Relaxed structures: SnSi2Ge3

One point defect at a time was put into SnSi2Ge3: Sn vacancy; Ge-on-Sn antisite. The perfect cell has 24 atoms. Its lattice was held, and the atoms relaxed.

A neutral Sn vacancy in SnSi2Ge3 (P3m1), 24-atom cell, relaxed in PBEsol (GPAW):
{"group": "P3m1", "cell": {"a": 8.11, "c": 9.968}, "sites": [["Ge", "1a", 0, 0, 0.381], ["Ge", "1b", "1/3", "2/3", 0.7696], ["Ge", "1c", "2/3", "1/3", 0.07], ["Ge", "3d", 0.1642, 0.3284, 0.086], ["Ge", "3d", 0.2464, 0.1232, 0.756], ["Ge", "3d", 0.503, 0.006, 0.4097], ["Si", "1b", "1/3", "2/3", 0.0117], ["Si", "1c", "2/3", "1/3", 0.3173], ["Si", "3d", 0.1696, 0.3393, 0.3322], ["Si", "3d", 0.3281, 0.164, 0.9976], ["Sn", "3d", 0.5115, 0.023, 0.6803]]}

A neutral Ge-on-Sn antisite in SnSi2Ge3 (P3m1), 24-atom cell, relaxed in PBEsol (GPAW):
{"group": "P3m1", "cell": {"a": 8.11, "c": 9.968}, "sites": [["Ge", "1a", 0, 0, 0.4146], ["Ge", "1a", 0, 0, 0.6677], ["Ge", "1b", "1/3", "2/3", 0.7702], ["Ge", "1c", "2/3", "1/3", 0.0773], ["Ge", "3d", 0, 0.5, 0.4002], ["Ge", "3d", 0.1655, 0.3309, 0.0852], ["Ge", "3d", 0.3203, 0.1601, 0.7621], ["Si", "1b", "1/3", "2/3", 0.0115], ["Si", "1c", "2/3", "1/3", 0.3221], ["Si", "3d", 0.1653, 0.3306, 0.3285], ["Si", "3d", 0.3306, 0.1653, 0.0041], ["Sn", "3d", 0.0002, 0.5001, 0.6655]]}
